Relaxed structures: Sr4GeS5

In Sr4GeS5, one Sr atom in 16 was replaced by In or La. All runs used one cell of 40 atoms, in which the atoms and the lattice relaxed.

Sr4GeS5 (I4), relaxed in CAM-B3LYP (VASP) (doubtful: the cell's symmetry or starting geometry may have kept it from a lower structure):
{"group": "I4", "cell": {"a": 9.465, "c": 6.002}, "sites": [["Ge", "2a", 0, 0, 0.5376], ["S", "2a", 0, 0, 0.9256], ["S", "8c", 0.0983, 0.7044, 0.5024], ["Sr", "8c", 0.1017, 0.6992, 0.0007]]}

In substituting for Sr in Sr4GeS5 (I4), 1 in 16, spin-polarized, relaxed in r2SCAN (our DFT code) (doubtful: the cells may differ in a second way, such as a distortion that only some of them made, so their differences needn't come from the stated change):
40
Lattice="-0.0584 -9.5626 -6.0677 9.384 0.0011 -5.9784 -0.0401 -9.4666 5.9175" pbc="T T T"
S 6.435 -10.524 -9.073
S 8.435 -6.812 -8.992
Sr 8.305 -16.233 -6.087
Sr 6.553 -10.487 -6.072
S 7.307 -13.377 -6.05
S 3.736 -11.569 -6.047
Sr 2.758 -8.552 -6.016
S 5.582 -7.751 -6.049
Sr 8.36 -6.743 -6.014
S 7.414 -3.859 -5.977
Ge 4.757 -13.979 -5.896
Ge 4.768 -4.533 -5.819
S 4.659 -14.253 -3.545
S 4.711 -4.76 -3.443
Sr 5.513 -17.166 -3.118
Sr 1.822 -15.232 -3.095
Sr 7.437 -13.261 -3.059
S 0.867 -12.456 -3.106
S 6.429 -10.491 -3.07
Sr 5.588 -7.656 -3.074
Sr 1.871 -5.712 -3.062
Sr 3.645 -11.451 -3.046
S 8.461 -6.762 -2.994
Sr 7.487 -3.747 -3.008
Sr 3.696 -1.931 -3.037
S 2.651 -8.58 -2.943
Ge 0.051 -9.268 -2.84
S 0.019 -9.492 -0.514
S 1.699 -15.245 -0.11
Sr 0.905 -12.368 -0.105
S 3.814 -11.714 -0.064
Sr 6.515 -10.448 -0.089
In 2.845 -8.216 -0.102
S 5.493 -7.644 -0.065
S 1.818 -5.802 -0.047
Sr 0.925 -2.877 -0.034
S 0.879 -12.403 2.901
S 2.623 -8.544 2.972
Ge 0.112 -9.209 3.113
S -0.004 -9.46 5.478

In substituting for Sr in Sr4GeS5 (I4), 1 in 16, spin-polarized, relaxed in PBEsol (our DFT code) (doubtful: the cells may differ in a second way, such as a distortion that only some of them made, so their differences needn't come from the stated change):
40
Lattice="0.0011 -9.3086 -5.9361 9.2628 -0.0119 -5.9191 -0.0017 -9.2841 5.8978" pbc="T T T"
S 6.511 -10.232 -8.891
S 8.367 -6.622 -8.874
Sr 8.322 -15.85 -5.942
S 7.303 -13.08 -5.923
S 3.749 -11.273 -5.925
Sr 6.523 -10.24 -5.947
Sr 2.781 -8.365 -5.942
S 5.548 -7.494 -5.928
Sr 8.318 -6.566 -5.922
S 7.334 -3.766 -5.906
Ge 4.707 -13.82 -5.769
Ge 4.63 -4.506 -5.745
S 4.642 -13.932 -3.381
S 4.633 -4.642 -3.345
Sr 5.537 -16.748 -2.987
Sr 1.859 -14.881 -2.985
Sr 7.403 -13.021 -2.966
S 0.912 -12.051 -2.978
Sr 3.698 -11.16 -2.963
S 6.547 -10.206 -2.966
Sr 5.529 -7.445 -2.983
Sr 1.863 -5.583 -2.969
Sr 7.4 -3.715 -2.968
Sr 3.69 -1.862 -2.986
S 2.663 -8.403 -2.923
S 8.353 -6.615 -2.949
Ge 9.236 -9.25 -2.817
Ge 0.075 -9.213 -2.784
S 0.08 -9.273 -0.401
S 1.867 -14.858 -0.023
Sr 0.946 -12.062 -0.023
S 3.794 -11.388 -0.015
Sr 6.481 -10.222 -0.011
In 2.809 -8.18 0.02
S 5.469 -7.405 -0.011
S 1.903 -5.633 -0.004
Sr 0.922 -2.802 -0.006
S 0.897 -12.037 2.944
S 2.67 -8.381 2.892
S 0.01 -9.296 5.498

In substituting for Sr in Sr4GeS5 (I4), 1 in 16, spin-polarized, relaxed in r2SCAN+rVV10 (our DFT code) (doubtful: the cells may differ in a second way, such as a distortion that only some of them made, so their differences needn't come from the stated change):
40
Lattice="-0.0393 -9.4753 -6.0199 9.3384 -0.0042 -5.9521 -0.0284 -9.3995 5.9012" pbc="T T T"
S 6.455 -10.423 -9.004
S 8.405 -6.747 -8.943
Sr 8.3 -16.104 -6.033
S 7.299 -13.276 -6.004
S 3.739 -11.465 -6.003
Sr 6.544 -10.4 -6.021
Sr 2.763 -8.491 -5.979
S 5.566 -7.668 -6.004
Sr 8.337 -6.683 -5.975
Ge 4.744 -13.906 -5.858
S 7.383 -3.831 -5.947
Ge 4.722 -4.516 -5.797
S 4.651 -14.141 -3.501
S 4.684 -4.721 -3.416
Sr 5.511 -17.019 -3.074
Sr 1.835 -15.105 -3.055
S 0.881 -12.321 -3.064
Sr 7.421 -13.174 -3.026
Sr 3.659 -11.35 -3.015
S 6.451 -10.396 -3.035
Sr 5.562 -7.585 -3.04
S 8.422 -6.711 -2.975
Sr 1.869 -5.665 -3.027
Sr 7.455 -3.737 -2.99
Sr 3.694 -1.91 -3.016
S 2.652 -8.517 -2.928
Ge 0.057 -9.233 -2.826
S 0.042 -9.413 -0.486
S 1.745 -15.113 -0.084
Sr 0.916 -12.259 -0.079
S 3.807 -11.603 -0.05
Sr 6.502 -10.367 -0.067
In 2.828 -8.195 -0.066
S 5.476 -7.566 -0.048
S 1.838 -5.752 -0.032
Sr 0.923 -2.854 -0.025
S 0.888 -12.279 2.908
S 2.626 -8.488 2.94
Ge 0.086 -9.192 3.095
S 0.003 -9.4 5.465

In substituting for Sr in Sr4GeS5 (I4), 1 in 16, spin-polarized, relaxed in CAM-B3LYP (our DFT code) (doubtful: the cells may differ in a second way, such as a distortion that only some of them made, so their differences needn't come from the stated change):
40
Lattice="-0.0455 -9.5975 -6.0785 9.4962 0.0086 -6.0219 -0.0397 -9.5303 5.974" pbc="T T T"
S 6.653 -10.496 -9.09
S 8.453 -6.837 -9.054
Ge 9.088 -9.496 -8.865
S 9.333 -9.613 -6.579
Sr 8.428 -16.298 -6.097
S 7.388 -13.436 -6.061
S 5.669 -7.795 -6.074
Sr 8.47 -6.796 -6.064
S 3.786 -11.628 -6.046
Sr 6.588 -10.547 -6.024
Sr 2.815 -8.552 -5.959
S 7.55 -3.859 -6.009
Ge 4.83 -14.019 -5.884
Ge 4.808 -4.52 -5.815
S 4.709 -14.29 -3.541
S 4.784 -4.735 -3.452
Sr 5.547 -17.197 -3.085
Sr 1.856 -15.324 -3.085
S 0.889 -12.54 -3.094
S 6.487 -10.58 -3.054
Sr 5.749 -7.688 -3.102
Sr 1.876 -5.755 -3.088
Sr 7.537 -13.336 -3.049
Sr 3.676 -11.47 -3.016
S 8.6 -6.762 -3.013
Sr 7.615 -3.812 -3.033
Sr 3.74 -1.927 -3.029
S 2.917 -8.533 -2.933
In 3.018 -8.152 -0.336
S 1.712 -15.308 -0.071
Sr 0.914 -12.42 -0.074
Sr 6.619 -10.525 -0.117
S 5.603 -7.717 -0.051
S 1.833 -5.851 -0.067
S 3.879 -11.775 -0.002
Sr 0.944 -2.901 -0.03
S 0.919 -12.485 2.947
S 2.68 -8.616 3.147
Ge 0.238 -9.278 3.194
S 0.018 -9.517 5.543

In substituting for Sr in Sr4GeS5 (I4), 1 in 16, spin-polarized, relaxed in HSE06 (VASP) (doubtful: the cells may differ in a second way, such as a distortion that only some of them made, so their differences needn't come from the stated change):
40
Lattice="-0.0266 -9.5002 -6.0396 9.4105 0.002 -6.0016 -0.0322 -9.4455 5.9544" pbc="T T T"
S 6.642 -10.388 -9.034
S 8.415 -6.787 -9.007
Ge 9.084 -9.398 -8.841
S 9.325 -9.502 -6.532
Sr 8.382 -16.153 -6.058
S 7.339 -13.32 -6.028
S 3.779 -11.521 -6.019
Sr 6.568 -10.439 -5.994
S 5.624 -7.693 -6.037
Sr 8.413 -6.73 -6.027
S 7.442 -3.84 -5.983
Ge 4.79 -13.932 -5.866
Sr 2.797 -8.484 -5.943
Ge 4.783 -4.506 -5.809
S 4.685 -14.163 -3.511
S 4.741 -4.7 -3.434
Sr 5.521 -17.036 -3.06
Sr 1.865 -15.173 -3.051
S 0.889 -12.385 -3.065
Sr 5.674 -7.606 -3.067
Sr 1.881 -5.694 -3.054
Sr 7.48 -13.22 -3.035
Sr 3.674 -11.361 -3.003
S 6.483 -10.46 -3.033
S 8.527 -6.729 -2.996
Sr 7.54 -3.782 -3.015
Sr 3.722 -1.904 -3.023
S 2.852 -8.476 -2.915
In 2.933 -8.156 -0.279
S 1.747 -15.154 -0.054
Sr 0.932 -12.292 -0.06
Sr 6.563 -10.417 -0.098
S 3.858 -11.649 -0.008
S 5.536 -7.617 -0.039
S 1.849 -5.782 -0.048
Sr 0.935 -2.869 -0.022
S 0.912 -12.333 2.95
S 2.649 -8.545 3.092
Ge 0.188 -9.234 3.165
S 0.013 -9.445 5.526

La substituting for Sr in Sr4GeS5 (I4), 1 in 16, relaxed in r2SCAN (our DFT code) (doubtful: the cells may differ in a second way, such as a distortion that only some of them made, so their differences needn't come from the stated change):
40
Lattice="0.0332 -9.4552 -6.0131 9.4762 -0.0332 -6.0131 0.0023 -9.4243 5.9647" pbc="T T T"
S 6.79 -10.348 -8.977
S 8.567 -6.797 -8.988
Ge 9.212 -9.342 -8.84
Sr 8.509 -16.132 -6.041
S 7.482 -13.252 -6.012
S 3.902 -11.401 -6.004
Sr 6.69 -10.371 -6.01
Sr 2.818 -8.491 -6.031
S 5.675 -7.463 -5.999
Sr 8.552 -6.677 -6.007
S 7.491 -3.902 -5.994
Ge 4.908 -13.802 -5.831
Ge 5.058 -4.966 -5.82
S 4.823 -14.097 -3.45
S 4.824 -4.728 -3.439
Sr 5.701 -16.956 -3.082
Sr 1.975 -15.139 -3.02
Sr 7.636 -13.234 -3.036
S 0.98 -12.351 -3.046
Sr 3.764 -11.338 -2.996
S 6.77 -10.351 -3.009
S 2.901 -8.5 -2.976
Sr 5.692 -7.539 -2.993
S 8.552 -6.783 -2.999
Sr 1.959 -5.699 -3.049
Sr 7.618 -3.8 -3.005
Sr 3.761 -1.912 -3.038
Ge 9.195 -9.368 -2.825
S 9.426 -9.496 -0.464
S 0.022 -9.43 -0.446
S 1.834 -15.159 -0.045
Sr 1.004 -12.309 -0.045
S 3.755 -11.193 -0.036
Sr 6.623 -10.436 -0.023
La 2.874 -8.446 -0.04
S 5.646 -7.633 -0.032
S 1.875 -5.736 -0.023
Sr 0.976 -2.887 -0.023
S 2.899 -8.49 2.909
S 0.971 -12.334 2.963

La substituting for Sr in Sr4GeS5 (I4), 1 in 16, relaxed in PBEsol (our DFT code) (doubtful: the cells may differ in a second way, such as a distortion that only some of them made, so their differences needn't come from the stated change):
40
Lattice="0.0035 -9.282 -5.9085 9.2802 0.0043 -5.9206 -0.0071 -9.2869 5.9162" pbc="T T T"
S 8.381 -6.584 -8.867
S 6.629 -10.16 -8.836
Ge 9.169 -9.318 -8.692
Sr 8.338 -15.812 -5.918
S 7.309 -13.017 -5.895
S 3.779 -11.233 -5.901
Sr 6.522 -10.187 -5.904
Sr 2.758 -8.358 -5.92
S 5.512 -7.306 -5.898
Sr 8.352 -6.499 -5.913
S 7.344 -3.764 -5.907
Ge 4.712 -13.718 -5.716
Ge 4.701 -4.821 -5.729
S 4.649 -13.887 -3.32
S 4.645 -4.64 -3.337
Sr 5.569 -16.678 -2.973
Sr 1.863 -5.568 -2.968
Sr 7.421 -3.73 -2.968
Sr 3.711 -1.848 -2.983
Sr 1.862 -14.853 -2.949
Sr 7.423 -13.016 -2.945
S 0.89 -11.984 -2.947
Sr 3.706 -11.131 -2.937
S 6.618 -10.174 -2.945
S 2.755 -8.361 -2.903
Sr 5.574 -7.402 -2.941
S 8.371 -6.573 -2.947
Ge 9.162 -9.358 -2.763
S 0.029 -9.277 -0.352
S 9.26 -9.315 -0.362
S 1.913 -14.847 0.01
Sr 0.936 -12.077 0
S 3.682 -11.058 0.002
Sr 6.495 -10.238 0.005
La 2.791 -8.32 -0.008
S 5.507 -7.425 0.001
S 1.902 -5.592 0
Sr 0.929 -2.81 -0.002
S 2.763 -8.364 2.906
S 0.886 -11.986 2.969

La substituting for Sr in Sr4GeS5 (I4), 1 in 16, relaxed in r2SCAN+rVV10 (our DFT code) (doubtful: the cells may differ in a second way, such as a distortion that only some of them made, so their differences needn't come from the stated change):
40
Lattice="0.0263 -9.3945 -5.9782 9.4085 -0.0244 -5.9812 -0.0009 -9.3713 5.9416" pbc="T T T"
S 6.736 -10.285 -8.929
S 8.508 -6.736 -8.943
Ge 9.178 -9.312 -8.799
Sr 8.453 -16.019 -6
S 7.424 -13.17 -5.976
S 3.863 -11.339 -5.968
Sr 6.635 -10.304 -5.973
Sr 2.798 -8.446 -5.99
S 5.624 -7.411 -5.964
Sr 8.487 -6.62 -5.974
S 7.432 -3.864 -5.963
Ge 4.843 -13.756 -5.808
Ge 4.96 -4.919 -5.8
S 4.771 -14.022 -3.422
S 4.77 -4.697 -3.417
Sr 5.654 -16.855 -3.049
Sr 1.948 -15.034 -2.995
Sr 7.568 -13.158 -3.01
S 0.955 -12.236 -3.018
Sr 3.745 -11.267 -2.975
S 6.716 -10.288 -2.989
S 2.857 -8.45 -2.955
Sr 5.648 -7.491 -2.975
S 8.496 -6.725 -2.983
Sr 1.935 -5.651 -3.021
Sr 7.554 -3.78 -2.99
Sr 3.743 -1.895 -3.016
Ge 9.165 -9.331 -2.815
S 0.023 -9.374 -0.429
S 9.366 -9.431 -0.447
S 1.852 -15.051 -0.031
Sr 0.983 -12.227 -0.032
S 3.735 -11.146 -0.026
Sr 6.578 -10.366 -0.015
La 2.845 -8.401 -0.03
S 5.602 -7.563 -0.023
S 1.88 -5.683 -0.016
Sr 0.957 -2.858 -0.016
S 2.854 -8.443 2.908
S 0.947 -12.225 2.959

La substituting for Sr in Sr4GeS5 (I4), 1 in 16, relaxed in HSE06 (VASP) (doubtful: the cells may differ in a second way, such as a distortion that only some of them made, so their differences needn't come from the stated change):
40
Lattice="0.0307 -9.4323 -6.0015 9.445 -0.0276 -6.0062 -0.0024 -9.4054 5.9592" pbc="T T T"
S 6.777 -10.319 -8.962
S 8.543 -6.782 -8.976
Ge 9.212 -9.335 -8.827
Sr 8.481 -16.088 -6.031
S 7.441 -13.224 -5.999
S 3.887 -11.387 -5.994
Sr 6.663 -10.347 -6.001
Sr 2.811 -8.472 -6.019
S 5.648 -7.428 -5.989
Sr 8.522 -6.651 -6
S 7.453 -3.888 -5.984
Ge 4.873 -13.81 -5.819
Ge 5.003 -4.934 -5.813
S 4.798 -14.068 -3.444
S 4.8 -4.715 -3.439
Sr 5.678 -16.922 -3.071
Sr 1.958 -15.101 -3.013
Sr 7.603 -13.202 -3.029
S 0.965 -12.304 -3.034
Sr 3.75 -11.308 -2.991
S 6.753 -10.321 -3.004
S 2.874 -8.481 -2.96
Sr 5.67 -7.523 -2.99
S 8.526 -6.772 -2.995
Sr 1.945 -5.681 -3.039
Sr 7.588 -3.79 -3.003
Sr 3.748 -1.899 -3.034
Ge 9.188 -9.357 -2.822
S 9.396 -9.47 -0.46
S 0.025 -9.406 -0.439
S 1.845 -15.117 -0.038
Sr 0.996 -12.28 -0.039
S 3.742 -11.169 -0.032
Sr 6.596 -10.403 -0.022
La 2.862 -8.427 -0.038
S 5.615 -7.595 -0.03
S 1.885 -5.717 -0.02
Sr 0.969 -2.881 -0.021
S 2.871 -8.472 2.902
S 0.955 -12.289 2.965
